Relaxed structures: HgTe

In HgTe, every Hg atom was replaced by Mg, Zn or Cd. Each began in the structure of HgTe, and the atoms and the lattice relaxed within its symmetry.

CdTe (P3121), held on the lattice of HgTe, relaxed in PBEsol (VASP):
{"group": "P3_121", "cell": {"a": 4.518, "c": 10.167}, "sites": [["Cd", "3a", 0, 0.5366, "2/3"], ["Te", "3b", 0, 0.5192, "1/6"]]}
